Relaxed structures: Zr3Fe2Cu

Films of Zr3Fe2Cu were cut with (110) or (101) faces. Each has the bulk's composition, and bare surfaces. Indices refer to the conventional cell of the ordered crystal (P4/mmm). On the cubic axes of the simpler crystal in which Fe and Cu aren't told apart, (110) is of the type {110} and (101) is of the type {310}. The in-plane lattice was held at the bulk's, and all atoms relaxed.

Zr3Fe2Cu (P4/mmm), relaxed in r2SCAN+rVV10:
{"group": "P4/mmm", "cell": {"a": 3.145, "c": 9.764}, "sites": [["Cu", "1d", 0.5, 0.5, 0.5], ["Fe", "2h", 0.5, 0.5, 0.1624], ["Zr", "1a", 0, 0, 0], ["Zr", "2g", 0, 0, 0.3246]]}

The (110) surface of Zr3Fe2Cu (P4/mmm), 8.8 Å film, relaxed in r2SCAN:
24
Lattice="9.7996 0 0 0 4.4601 0 0 0 19.6314" pbc="T T F"
Zr 0 2.23 6.392
Zr 3.053 2.23 6.4
Zr 6.747 2.23 6.4
Fe 1.625 0 6.743
Cu 4.9 0 6.681
Fe 8.175 0 6.743
Cu 4.9 2.23 8.369
Fe 1.604 2.23 8.645
Fe 8.196 2.23 8.645
Zr 0 0 8.699
Zr 3.15 0 8.692
Zr 6.649 0 8.692
Zr 0 2.23 10.932
Zr 3.15 2.23 10.939
Zr 6.649 2.23 10.939
Fe 1.604 0 10.987
Fe 8.196 0 10.987
Cu 4.9 0 11.263
Fe 1.625 2.23 12.888
Fe 8.175 2.23 12.888
Cu 4.9 2.23 12.95
Zr 0 0 13.239
Zr 3.053 0 13.231
Zr 6.747 0 13.231

The (110) surface of Zr3Fe2Cu (P4/mmm), 8.8 Å film, relaxed in PBEsol:
24
Lattice="9.696 0 0 0 4.421 0 0 0 19.6314" pbc="T T F"
Zr 0 2.211 6.437
Zr 3.03 2.211 6.437
Zr 6.666 2.211 6.437
Cu 4.848 0 6.697
Fe 1.611 0 6.764
Fe 8.085 0 6.764
Cu 4.848 2.211 8.412
Fe 1.591 2.211 8.639
Fe 8.105 2.211 8.639
Zr 0 0 8.713
Zr 3.12 0 8.708
Zr 6.576 0 8.708
Zr 0 2.211 10.919
Zr 3.12 2.211 10.923
Zr 6.576 2.211 10.923
Fe 1.591 0 10.993
Fe 8.105 0 10.993
Cu 4.848 0 11.219
Fe 1.611 2.211 12.867
Cu 4.848 2.211 12.934
Fe 8.085 2.211 12.867
Zr 0 0 13.194
Zr 3.03 0 13.195
Zr 6.666 0 13.195

The (110) surface of Zr3Fe2Cu (P4/mmm), 8.8 Å film, relaxed in r2SCAN+rVV10:
24
Lattice="9.7638 0 0 0 4.4473 0 0 0 19.6314" pbc="T T F"
Zr 0 2.224 6.398
Zr 3.052 2.224 6.398
Zr 6.711 2.224 6.398
Fe 1.621 0 6.749
Cu 4.882 0 6.683
Fe 8.143 0 6.749
Cu 4.882 2.224 8.384
Fe 1.6 2.224 8.65
Fe 8.164 2.224 8.65
Zr 0 0 8.704
Zr 3.144 0 8.698
Zr 6.619 0 8.698
Zr 0 2.224 10.927
Zr 3.144 2.224 10.934
Zr 6.619 2.224 10.934
Fe 1.6 0 10.982
Fe 8.164 0 10.982
Cu 4.882 0 11.248
Fe 1.621 2.224 12.882
Cu 4.882 2.224 12.948
Fe 8.143 2.224 12.882
Zr 0 0 13.233
Zr 3.052 0 13.233
Zr 6.711 0 13.233

The (101) surface of Zr3Fe2Cu (P4/mmm), 8.9 Å film, relaxed in r2SCAN:
18
Lattice="10.2946 0 0 0 3.1538 0 0 0 20.96" pbc="T T F"
Zr 6.374 0 6.759
Fe 0.951 1.577 6.799
Zr 9.394 0 7.381
Cu 4.288 1.577 7.66
Zr 2.084 0 8.341
Fe 7.268 1.577 8.49
Fe 0.014 1.577 9.432
Zr 5.32 0 9.626
Zr 8.356 0 10.48
Cu 3.209 1.577 10.48
Zr 1.097 0 11.334
Fe 6.403 1.577 11.528
Fe 9.444 1.577 12.47
Zr 4.334 0 12.619
Cu 2.129 1.577 13.3
Zr 7.318 0 13.579
Zr 0.043 0 14.201
Fe 5.466 1.577 14.161

The (101) surface of Zr3Fe2Cu (P4/mmm), 8.9 Å film, relaxed in PBEsol:
18
Lattice="10.1875 0 0 0 3.1261 0 0 0 20.96" pbc="T T F"
Zr 6.324 0 6.775
Fe 0.961 1.563 6.881
Zr 9.305 0 7.424
Cu 4.212 1.563 7.628
Zr 2.066 0 8.402
Fe 7.206 1.563 8.47
Fe 0.016 1.563 9.467
Zr 5.277 0 9.597
Zr 8.269 0 10.48
Cu 3.175 1.563 10.48
Zr 1.074 0 11.363
Fe 6.334 1.563 11.493
Fe 9.332 1.563 12.49
Zr 4.285 0 12.558
Cu 2.138 1.563 13.332
Zr 7.233 0 13.536
Fe 5.389 1.563 14.079
Zr 0.026 0 14.185

The (101) surface of Zr3Fe2Cu (P4/mmm), 8.9 Å film, relaxed in r2SCAN+rVV10:
18
Lattice="10.2577 0 0 0 3.1447 0 0 0 20.96" pbc="T T F"
Zr 6.342 0 6.757
Fe 0.953 1.572 6.805
Zr 9.356 0 7.385
Cu 4.269 1.572 7.665
Zr 2.078 0 8.349
Fe 7.243 1.572 8.495
Fe 0.014 1.572 9.433
Zr 5.3 0 9.628
Zr 8.326 0 10.48
Cu 3.197 1.572 10.48
Zr 1.094 0 11.332
Fe 6.38 1.572 11.527
Fe 9.409 1.572 12.465
Zr 4.316 0 12.611
Cu 2.125 1.572 13.295
Zr 7.296 0 13.575
Zr 0.052 0 14.203
Fe 5.441 1.572 14.155
